La2Cu4As3P (Amm2)

This crystal was built from LaCu2P2 (I4/mmm) by replacing 75% of the P by As in an ordered pattern.

The geometry is from r2SCAN (VASP, 500 eV cutoff) under symmetry constraints. Values from PBEsol (GPAW) and the machine-learned potential MACE-MPA-0 follow a separate relaxation.

Computing times, on virtual CPUs of a shared AMD EPYC server
Method | k-points | One run
r2SCAN (VASP) | 6×6×6 | not given
r2SCAN (GPAW) | 6×6×6 | 6.1 min on 8 CPUs
PBEsol (GPAW) | 6×6×6 | 11 min on 4 CPUs
MACE-MPA-0 | n/a | under 1 s on 1 CPU
One run is the wall time to compute the 10-atom cell from scratch, at fixed geometry with those k-points, plus any analysis of its bands, orbitals and charges, which differs between methods.

The formation energy's elemental references include orthorhombic P. The density of states is a broadened average over interpolated bands, and can be 20% or more from the value at the Fermi level itself.

The crystal is orthorhombic (Amm2). Its primitive cell in fractional coordinates:
a, b, c = 5.665, 5.659, 6.368 Å; α, β, γ = 116.38°, 90°, 90°
As 0 0.3668 0.7337
As 0.5 0.1272 0.2543
As 0 0.628 0.2561
P 0.5 0.8688 0.7376
Cu 0.7398 0.5132 0.5066
Cu 0.2602 0.9935 0.5066
Cu 0.7398 0.9935 0.5066
Cu 0.2602 0.5132 0.5066
La 0 0.9996 0.9992
La 0.5 0.4963 0.9926

Property | Method and value
Formation energy (eV/atom) | r2SCAN gives −0.785, PBEsol gives −0.714, MACE-MPA-0 gives −0.696
Volume per atom (Å³) | r2SCAN gives 18.29, PBEsol gives 17.72, MACE-MPA-0 gives 18.34
Bulk modulus (GPa) | MACE-MPA-0 gives 84
Density of states within 0.4 eV of E_F (states/eV per atom) | r2SCAN gives 0.36, PBEsol gives 0.36

It has no band gap in r2SCAN.

At 0 K, MACE-MPA-0 finds a vibration that is very soft or unstable.